Monoclinic Sn6Te3Se2 from first principles

This crystal was modelled from Pb6Se5 (C2/m) by replacing Pb by Sn, then replacing 60% of the Se by Te in an ordered pattern.

Structure relaxed by r2SCAN in the program VASP. Relaxed separately: PBEsol (GPAW) and the machine-learned potential PET-OMAD-S.

Computing times, on virtual CPUs of a shared Intel Xeon server
Method | k-points | One run
r2SCAN (VASP) | 6×6×5 | not given
r2SCAN (GPAW) | 6×6×5 | 7.8 min on 8 CPUs
PBEsol (GPAW) | 6×6×5 | 3.1 min on 8 CPUs
MS0 (VASP) | 6×6×5 | not given
HSE06 (VASP) | 6×6×6 | not given
PET-OMAD-S | n/a | under 1 s on 1 CPU
One run is the wall time to compute the 11-atom cell from scratch, at fixed geometry with those k-points, plus any analysis of its bands, orbitals and charges, which differs between methods. HSE06 (VASP) takes its exact exchange from every second k-point along each axis.

A machine-learned potential finds that this structure, once disturbed, distorts and gains at least 16 meV per atom. The density of states is a broadened average over interpolated bands, and can be 20% or more from the value at the Fermi level itself.

data_Sn6Te3Se2
_symmetry_space_group_name_H-M 'C2/m'
_symmetry_Int_Tables_number 12
_cell_length_a 7.033
_cell_length_b 13.847
_cell_length_c 7.459
_cell_angle_alpha 90
_cell_angle_beta 113.65
_cell_angle_gamma 90
loop_
_atom_site_label
_atom_site_fract_x
_atom_site_fract_y
_atom_site_fract_z
Te1 0 0 0
Se1 0 0.2883 0
Te2 0 0.1492 0.5
Sn1 0.7024 0 0.2246
Sn2 0.2964 0.159 0.2585

At 0 K, PET-OMAD-S finds no imaginary vibration at the zone centre.

Method | Formation energy (eV/atom) | Volume per atom (Å³) | Bulk modulus (GPa) | Density of states within 0.4 eV of E_F (states/eV per atom)
r2SCAN | −0.168 | 30.25 | n/a | 0.35
PBEsol | −0.222 | 28.50 | n/a | 0.37
PET-OMAD-S | −0.245 | 28.55 | 37 | n/a

It has no band gap in r2SCAN, and the states at the Fermi level are mainly Sn p. It has none in HSE06 either.